Relaxed structures: Ba2CaSnSe4

In Ba2CaSnSe4, one Se atom in 16 (next to 3 Ba, 1 Ca and 2 Sn) was replaced by As, Br or Bi. All runs used one cell of 32 atoms, in which the atoms and the lattice relaxed.

Ba2CaSnSe4 (P2/m), relaxed in PBEsol:
{"group": "P2/m", "cell": {"a": 7.617, "b": 4.41, "c": 7.682, "beta": 109.37}, "sites": [["Ba", "1a", 0, 0, 0], ["Ba", "1f", 0, 0.5, 0.5], ["Ca", "1e", 0.5, 0.5, 0], ["Se", "2m", 0.2743, 0, 0.7613], ["Se", "2n", 0.2718, 0.5, 0.2532], ["Sn", "1g", 0.5, 0, 0.5]]}

As substituting for Se (next to 3 Ba, 1 Ca and 2 Sn) in Ba2CaSnSe4 (P2/m), 1 in 16, spin-polarized, relaxed in r2SCAN:
32
Lattice="5.1218 0 7.3137 -7.7163 8.9486 0.0084 -7.7163 -8.9486 0.0084" pbc="T T T"
Ba -7.684 0.002 0.038
Ca -11.549 2.237 0.012
Ca -3.889 2.237 0.023
Ba -7.684 4.473 0.038
Se -2.736 -0.002 1.735
Se -2.736 4.476 1.735
Se -2.734 -4.485 1.766
Se -10.451 0.01 1.774
Se -6.269 -2.295 1.86
Se -6.256 2.237 1.87
Se -6.269 6.769 1.86
As -6.226 -6.711 1.951
Sn -5.216 -8.757 3.535
Sn -5.216 -4.666 3.535
Ba -9.024 -2.252 3.675
Ba -1.307 -2.222 3.667
Sn -5.147 -0.051 3.729
Ba -8.962 2.237 3.657
Ba -1.349 2.237 3.683
Sn -5.147 4.526 3.729
Se -4.086 -6.711 5.364
Se -4.023 -2.18 5.507
Se -4.058 2.237 5.492
Se -4.023 6.654 5.507
Se -7.549 -4.487 5.568
Se -7.576 -0.007 5.588
Se 0.167 0.012 5.559
Se -7.576 4.481 5.588
Ba -2.616 -4.476 7.301
Ca -6.44 -2.231 7.325
Ca 1.276 -2.243 7.317
Ba 5.101 0.002 7.292

As substituting for Se (next to 3 Ba, 1 Ca and 2 Sn) in Ba2CaSnSe4 (P2/m), 1 in 16, spin-polarized, relaxed in PBEsol:
32
Lattice="5.0498 0 7.2176 -7.6105 8.82 0.0102 -7.6105 -8.82 0.0102" pbc="T T T"
Ba -7.589 -0.006 0.025
Ca -11.398 2.205 0.015
Ca -3.823 2.205 0.019
Ba -7.589 4.416 0.025
Se -2.692 -4.414 1.738
Se -10.303 0.004 1.748
Se -2.705 -0.002 1.722
Se -2.705 4.412 1.722
Se -6.183 -2.248 1.844
Se -6.176 2.205 1.846
Se -6.183 6.658 1.844
As -6.147 -6.615 1.924
Sn -5.142 -8.672 3.519
Sn -5.142 -4.558 3.519
Ba -8.902 -2.212 3.631
Ba -1.291 -2.198 3.62
Ba -8.858 2.205 3.616
Ba -1.318 2.205 3.635
Sn -5.078 -0.035 3.652
Sn -5.078 4.445 3.652
Se -4.023 -6.615 5.322
Se -3.974 -2.183 5.421
Se -3.997 2.205 5.417
Se -3.974 6.593 5.421
Se -7.445 -4.417 5.497
Se -7.476 -0.005 5.513
Se 0.166 0.007 5.486
Se -7.476 4.415 5.513
Ba -2.569 -8.807 7.224
Ba -2.569 -4.423 7.224
Ca -6.354 -2.197 7.23
Ca 1.257 -2.213 7.219

Br substituting for Se (next to 3 Ba, 1 Ca and 2 Sn) in Ba2CaSnSe4 (P2/m), 1 in 16, relaxed in r2SCAN:
32
Lattice="5.0891 0 7.3369 -7.6924 9.0256 0.0262 -7.6924 -9.0256 0.0262" pbc="T T T"
Ca -3.829 2.256 0.031
Ca -3.875 -2.295 0.051
Ca -11.567 -2.218 0.077
Br -6.274 -6.769 1.737
Se -2.723 -4.52 1.727
Se -10.415 0.007 1.753
Se -2.717 0.008 1.768
Se -2.717 4.505 1.768
Se -6.257 -2.225 1.885
Se -6.25 2.256 1.874
Se -6.257 6.737 1.885
Sn -5.164 0.053 3.603
Sn -5.164 4.46 3.603
Ba -1.287 -2.284 3.661
Ba -8.979 -2.229 3.688
Ba -9.045 2.256 3.696
Ba -1.312 2.256 3.701
Sn -5.11 -4.344 3.954
Sn -5.11 8.857 3.954
Se -4.064 -6.769 5.544
Se -4.076 -2.256 5.49
Se -4 2.256 5.46
Se -4.076 6.769 5.49
Se -7.55 -4.494 5.643
Se -7.581 0.019 5.629
Se 0.142 -0.019 5.617
Se -7.581 4.494 5.629
Ba -2.62 -4.461 7.336
Ca -6.35 2.256 7.269
Ba -2.62 8.974 7.336
Ba -2.605 0.001 7.355
Ba -2.605 4.512 7.355

Br substituting for Se (next to 3 Ba, 1 Ca and 2 Sn) in Ba2CaSnSe4 (P2/m), 1 in 16, relaxed in PBEsol:
32
Lattice="5.0992 0 7.2413 -7.6462 8.7982 -0.0168 -7.6462 -8.7982 -0.0168" pbc="T T T"
Ca -11.494 -2.189 -0.004
Ca -3.848 -2.21 0.013
Ba -7.644 -0.003 -0.009
Ba -7.644 4.402 -0.009
Br -6.214 -6.599 1.723
Se -2.729 -4.401 1.712
Se -10.376 0.002 1.695
Se -2.703 0.005 1.727
Se -2.703 4.394 1.727
Se -6.21 -2.189 1.831
Se -6.213 2.2 1.814
Se -6.21 6.588 1.831
Ba -8.908 -2.188 3.586
Ba -1.261 -2.211 3.603
Sn -5.117 0.055 3.551
Ba -8.953 2.2 3.59
Ba -1.294 2.2 3.63
Sn -5.117 4.344 3.551
Sn -5.039 -4.215 3.756
Sn -5.039 8.614 3.756
Se -3.988 -6.599 5.406
Se -4 -2.192 5.378
Se -3.954 2.2 5.364
Se -4 6.591 5.378
Se -7.483 -4.389 5.49
Se -7.486 0.015 5.49
Se 0.163 -0.01 5.507
Se -7.486 4.384 5.49
Ca -6.286 2.2 7.132
Ba -2.572 -4.364 7.194
Ca 1.288 2.2 7.23
Ba -2.572 8.763 7.194

Bi substituting for Se (next to 3 Ba, 1 Ca and 2 Sn) in Ba2CaSnSe4 (P2/m), 1 in 16, spin-polarized, relaxed in r2SCAN:
32
Lattice="5.1404 0 7.3653 -7.762 8.9758 0.0209 -7.762 -8.9758 0.0209" pbc="T T T"
Ca -3.871 -2.31 0.036
Ba -7.709 0.008 0.043
Ca -3.892 2.244 0.049
Ba -7.709 4.48 0.043
Ca -11.633 -2.178 0.057
Se -2.672 -4.48 1.731
Se -2.77 -0.018 1.74
Se -2.77 4.506 1.74
Se -10.434 -0.008 1.751
Se -6.31 -2.287 1.905
Se -6.302 2.244 1.887
Se -6.31 6.775 1.905
Bi -6.218 -6.732 1.958
Ba -9.089 -2.246 3.683
Ba -1.327 -2.241 3.662
Sn -5.224 -0.053 3.712
Ba -9.084 2.244 3.677
Ba -1.445 2.244 3.714
Sn -5.224 4.54 3.712
Sn -5.277 -4.546 3.825
Sn 2.485 0.058 3.805
Se -4.116 -6.732 5.514
Se -4.072 -2.147 5.537
Se -4.054 2.244 5.528
Se -4.072 6.635 5.537
Se -7.583 -4.483 5.626
Se -7.64 -0.011 5.612
Se 0.179 -0.005 5.605
Se -7.64 4.498 5.612
Ba -2.684 -4.422 7.315
Ca -6.363 2.244 7.292
Ba -2.684 8.91 7.315

Bi substituting for Se (next to 3 Ba, 1 Ca and 2 Sn) in Ba2CaSnSe4 (P2/m), 1 in 16, spin-polarized, relaxed in PBEsol:
32
Lattice="5.0683 0 7.2609 -7.6503 8.8584 0.0186 -7.6503 -8.8584 0.0186" pbc="T T T"
Ca -3.825 -2.26 0.024
Ca -11.475 -2.169 0.043
Ba -7.607 0.004 0.05
Ca -3.83 2.215 0.024
Ba -7.607 4.425 0.05
Se -2.665 -4.415 1.733
Se -2.734 -0.011 1.728
Se -2.734 4.44 1.728
Se -10.316 -0.014 1.751
Bi -6.141 -6.644 1.921
Se -6.216 -2.257 1.88
Se -6.217 2.215 1.868
Se -6.216 6.686 1.88
Ba -8.947 -2.231 3.643
Ba -1.297 -2.198 3.624
Sn -5.138 -0.026 3.648
Ba -8.958 2.215 3.641
Sn -5.138 4.455 3.648
Sn -5.147 -4.437 3.709
Sn 2.504 0.008 3.691
Ba -1.404 2.215 3.68
Se -4.042 -6.644 5.423
Se -4.01 -2.119 5.454
Se -7.53 -0.01 5.53
Se 0.166 -0.009 5.536
Se -3.998 2.215 5.452
Se -7.53 4.439 5.53
Se -4.01 6.548 5.454
Se -7.484 -4.42 5.555
Ba -2.648 -4.375 7.208
Ca -6.293 2.215 7.182
Ba -2.648 8.804 7.208
